Relaxed structures: BaNi2As2

In BaNi2As2 at 1.5 GPa, every Ba atom was replaced by Sr or La. Each began in the structure of BaNi2As2, and the atoms and the lattice relaxed at 1.5 GPa within its symmetry.

SrNi2As2 (I4/mmm), at 1.5 GPa, relaxed in PBE (VASP):
{"group": "I4/mmm", "cell": {"a": 4.159, "c": 10.278}, "sites": [["As", "4e", 0, 0, 0.3617], ["Ni", "4d", 0, 0.5, 0.25], ["Sr", "2a", 0, 0, 0]]}

LaNi2As2 (I4/mmm), at 1.5 GPa, relaxed in PBE (VASP):
{"group": "I4/mmm", "cell": {"a": 4.137, "c": 10.088}, "sites": [["As", "4e", 0, 0, 0.3659], ["La", "2a", 0, 0, 0], ["Ni", "4d", 0, 0.5, 0.25]]}
